Relaxed structures: BaSrTi2O6

Biaxial strain was applied to BaSrTi2O6 in the (001) plane. Positive strain is tensile. The atoms and the rest of the lattice relaxed, so that the only stress is the imposed one.

BaSrTi2O6 (Fm-3m), -2.4% biaxial strain in the (001) plane, relaxed in PBEsol (Quantum ESPRESSO):
{"group": "I4/mmm", "cell": {"a": 5.436, "c": 8.009}, "sites": [["Ba", "2b", 0, 0, 0.5], ["O", "4c", 0, 0.5, 0], ["O", "8f", 0.25, 0.25, 0.25], ["Sr", "2a", 0, 0, 0], ["Ti", "4d", 0, 0.5, 0.25]]}

BaSrTi2O6 (Fm-3m), -1.2% biaxial strain in the (001) plane, relaxed in PBEsol (Quantum ESPRESSO):
{"group": "I4/mmm", "cell": {"a": 5.502, "c": 7.94}, "sites": [["Ba", "2b", 0, 0, 0.5], ["O", "4c", 0, 0.5, 0], ["O", "8f", 0.25, 0.25, 0.25], ["Sr", "2a", 0, 0, 0], ["Ti", "4d", 0, 0.5, 0.25]]}

BaSrTi2O6 (Fm-3m), +1.2% biaxial strain in the (001) plane, relaxed in PBEsol (Quantum ESPRESSO):
{"group": "I4/mmm", "cell": {"a": 5.636, "c": 7.816}, "sites": [["Ba", "2b", 0, 0, 0.5], ["O", "4c", 0, 0.5, 0], ["O", "8f", 0.25, 0.25, 0.25], ["Sr", "2a", 0, 0, 0], ["Ti", "4d", 0, 0.5, 0.25]]}

BaSrTi2O6 (Fm-3m), +2.4% biaxial strain in the (001) plane, relaxed in PBEsol (Quantum ESPRESSO):
{"group": "I4/mmm", "cell": {"a": 5.703, "c": 7.761}, "sites": [["Ba", "2b", 0, 0, 0.5], ["O", "4c", 0, 0.5, 0], ["O", "8f", 0.25, 0.25, 0.25], ["Sr", "2a", 0, 0, 0], ["Ti", "4d", 0, 0.5, 0.25]]}

BaSrTi2O6 (Fm-3m), +2.4% biaxial strain in the (001) plane, relaxed in r2SCAN (VASP):
{"group": "I4/mmm", "cell": {"a": 5.731, "c": 7.797}, "sites": [["Ba", "2b", 0, 0, 0.5], ["O", "4c", 0, 0.5, 0], ["O", "8f", 0.25, 0.25, 0.25], ["Sr", "2a", 0, 0, 0], ["Ti", "4d", 0, 0.5, 0.25]]}

BaSrTi2O6 (Fm-3m), +2.4% biaxial strain in the (001) plane, other dimensions held, relaxed in PBEsol (Quantum ESPRESSO):
{"group": "I4/mmm", "cell": {"a": 5.703, "c": 7.876}, "sites": [["Ba", "2b", 0, 0, 0.5], ["O", "4c", 0, 0.5, 0], ["O", "8f", 0.25, 0.25, 0.25], ["Sr", "2a", 0, 0, 0], ["Ti", "4d", 0, 0.5, 0.25]]}
